Relaxed structures: InGaSSe

Films of InGaSSe with (100) faces were cut to different thicknesses. Each has the bulk's composition, and bare surfaces. Indices refer to the conventional cell of the ordered crystal (P2/m). The in-plane lattice was held at the bulk's, and all atoms relaxed.

InGaSSe (P2/m), relaxed in r2SCAN (doubtful: it relaxed to a cell whose proportions differ from the given one's by over 8%):
{"group": "P2/m", "cell": {"a": 5.223, "b": 3.864, "c": 10.143, "beta": 93.9}, "sites": [["Ga", "2m", 0.103, 0, 0.113], ["In", "2n", 0.4025, 0.5, 0.6263], ["S", "2n", 0.3625, 0.5, 0.1476], ["Se", "2m", 0.0745, 0, 0.6687]]}

The (100) surface of InGaSSe (P2/m), 9.4 Å film, relaxed in PBEsol:
16
Lattice="3.8531 0 0 0 10.2895 0 0 0 21.6257" pbc="T T F"
In 1.927 1.265 6.231
S 1.927 9.035 6.72
Se 0 2.518 7.614
Ga 0 8.9 8.147
Se 0 6.434 8.344
Ga 0 0.752 9.33
In 1.927 5.956 10.067
S 1.927 1.24 10.615
S 1.927 8.306 11.011
In 1.927 3.589 11.559
Ga 0 8.794 12.295
Se 0 3.112 13.282
Ga 0 0.646 13.479
Se 0 7.028 14.012
S 1.927 0.511 14.906
In 1.927 8.281 15.395

The (100) surface of InGaSSe (P2/m), 9.4 Å film, relaxed in r2SCAN:
16
Lattice="3.8618 0 0 0 10.1363 0 0 0 21.6257" pbc="T T F"
In 1.931 1.264 5.995
S 1.931 8.881 6.554
Se 0 2.49 7.404
Ga 0 8.772 7.978
Se 0 6.331 8.333
Ga 0 0.771 9.17
In 1.931 5.883 10.061
S 1.931 1.258 10.441
S 1.931 8.146 11.184
In 1.931 3.521 11.564
Ga 0 8.632 12.455
Se 0 3.073 13.293
Ga 0 0.631 13.648
Se 0 6.914 14.222
S 1.931 0.522 15.072
In 1.931 8.14 15.631

The (100) surface of InGaSSe (P2/m), 14.2 Å film, relaxed in PBEsol:
24
Lattice="3.8531 0 0 0 10.2895 0 0 0 26.3449" pbc="T T F"
In 1.927 4.288 6.999
S 1.927 9.483 7.089
Ga 0 8.915 8.194
Se 0 6.498 8.632
Se 0 3.124 8.795
Ga 0 0.83 9.545
In 1.927 6.094 10.502
S 1.927 0.989 10.932
S 1.927 8.452 11.213
In 1.927 3.465 11.267
Ga 0 8.657 12.647
Se 0 3.04 13.139
Se 0 6.258 13.206
Ga 0 0.641 13.698
S 1.927 0.846 15.132
In 1.927 5.833 15.078
S 1.927 8.309 15.413
In 1.927 3.204 15.843
Ga 0 8.467 16.8
Se 0 6.174 17.55
Se 0 2.8 17.713
Ga 0 0.383 18.151
In 1.927 5.01 19.346
S 1.927 10.105 19.256

The (100) surface of InGaSSe (P2/m), 18.9 Å film, relaxed in PBEsol:
32
Lattice="3.8531 0 0 0 10.2895 0 0 0 31.0641" pbc="T T F"
In 1.927 1.241 6.201
S 1.927 9 6.669
Se 0 2.487 7.583
Ga 0 8.879 8.092
Se 0 6.454 8.433
Ga 0 0.708 9.289
In 1.927 6.08 10.185
S 1.927 1.199 10.568
S 1.927 8.405 11.166
In 1.927 3.575 11.397
Ga 0 8.674 12.553
Se 0 3 13.11
Se 0 6.336 13.321
Ga 0 0.597 13.704
S 1.927 0.855 15.084
In 1.927 5.846 15.086
In 1.927 3.204 15.978
S 1.927 8.195 15.98
Ga 0 8.452 17.36
Se 0 2.714 17.743
Se 0 6.05 17.954
Ga 0 0.376 18.511
In 1.927 5.475 19.668
S 1.927 0.645 19.899
S 1.927 7.851 20.496
In 1.927 2.97 20.879
Ga 0 8.342 21.775
Se 0 2.596 22.631
Ga 0 0.171 22.972
Se 0 6.563 23.481
S 1.927 0.05 24.396
In 1.927 7.809 24.863
